Relaxed structures: Eu2Ag2PAs

One point defect at a time was put into Eu2Ag2PAs: P-on-As antisite; Ag vacancy (next to 3 P). The perfect cell has 24 atoms. Its lattice was held, and the atoms relaxed.

Eu2Ag2PAs (P-6m2), spin-polarized, relaxed in PBEsol (VASP):
{"group": "P-6m2", "cell": {"a": 4.391, "c": 7.744}, "sites": [["Ag", "1d", "1/3", "2/3", 0.5], ["Ag", "1e", "2/3", "1/3", 0], ["As", "1f", "2/3", "1/3", 0.5], ["Eu", "2g", 0, 0, 0.2453], ["P", "1c", "1/3", "2/3", 0]]}

A neutral P-on-As antisite in Eu2Ag2PAs (P-6m2), 24-atom cell, spin-polarized, relaxed in PBEsol (VASP):
{"group": "P-6m2", "cell": {"a": 8.781, "c": 7.744}, "sites": [["Ag", "1a", 0, 0, 0], ["Ag", "1d", "1/3", "2/3", 0.5], ["Ag", "3j", 0.0001, 0.5001, 0], ["Ag", "3k", 0.3242, 0.1621, 0.5], ["As", "3k", 0.501, 0.002, 0.5], ["Eu", "2i", "2/3", "1/3", 0.2473], ["Eu", "6n", 0.1659, 0.3318, 0.2461], ["P", "1b", 0, 0, 0.5], ["P", "1c", "1/3", "2/3", 0], ["P", "3j", 0.3334, 0.1667, 0]]}

A neutral Ag vacancy (next to 3 P) in Eu2Ag2PAs (P-6m2), 24-atom cell, spin-polarized, relaxed in PBEsol (VASP):
{"group": "P-6m2", "cell": {"a": 8.781, "c": 7.744}, "sites": [["Ag", "1d", "1/3", "2/3", 0.5], ["Ag", "3j", 0.5004, 0.0007, 0], ["Ag", "3k", 0.3344, 0.1672, 0.5], ["As", "1b", 0, 0, 0.5], ["As", "3k", 0.0016, 0.5008, 0.5], ["Eu", "2i", "2/3", "1/3", 0.2431], ["Eu", "6n", 0.1611, 0.3222, 0.2375], ["P", "1c", "1/3", "2/3", 0], ["P", "3j", 0.3311, 0.1656, 0]]}
